Trigonal MgIn2SiSe6 from first principles

This crystal was derived from MgLa2SiO6 (R-3) by replacing O by Se, then replacing La by In.

Structure relaxed by r2SCAN in the program VASP. Also run on that structure: the hybrid HSE06 (VASP). Relaxed separately: PBEsol (VASP) and the machine-learned potential SevenNet-l3i5.

Computing times, on virtual CPUs of a shared Intel Xeon server
Method | k-points | One run
r2SCAN (VASP) | 6×6×6 | 3 min on 4 CPUs
PBEsol (VASP) | 6×6×6 | 2.2 min on 2 CPUs
HSE06 (VASP) | 3×3×3 | 2.7 min on 16 CPUs
SevenNet-l3i5 | n/a | under 1 s on 1 CPU
One run is the wall time to compute the 10-atom cell from scratch, at fixed geometry with those k-points, plus any analysis of its bands, orbitals and charges, which differs between methods.

An atom moved by 1.0 Å as the cell relaxed, so its bonds may not be those that it was built with. The density of states is a broadened average over interpolated bands, and can be 20% or more from the value at the Fermi level itself.

data_MgIn2SiSe6
_symmetry_space_group_name_H-M 'R-3'
_symmetry_Int_Tables_number 148
_cell_length_a 6.743
_cell_length_b 6.743
_cell_length_c 17.811
_cell_angle_alpha 90
_cell_angle_beta 90
_cell_angle_gamma 120
loop_
_atom_site_label
_atom_site_fract_x
_atom_site_fract_y
_atom_site_fract_z
Se1 0.0477 0.3546 0.0851
Mg1 0 0 0
Si1 0 0 0.5
In1 0 0 0.306

Property | Method and value
Band gap (eV) | r2SCAN gives 0.38, HSE06 gives 0.68, PBEsol gives 0.00
Formation energy (eV/atom) | r2SCAN gives −0.625, PBEsol gives −0.514, SevenNet-l3i5 gives −0.489
Volume per atom (Å³) | r2SCAN gives 23.38, PBEsol gives 22.97, SevenNet-l3i5 gives 24.09
Bulk modulus (GPa) | SevenNet-l3i5 gives 46
Density of states at E_F (states/eV per atom) | PBEsol gives 0.06

In r2SCAN the valence edge is mainly Se p.

At 0 K, SevenNet-l3i5 finds no imaginary vibration in a supercell of 80 atoms.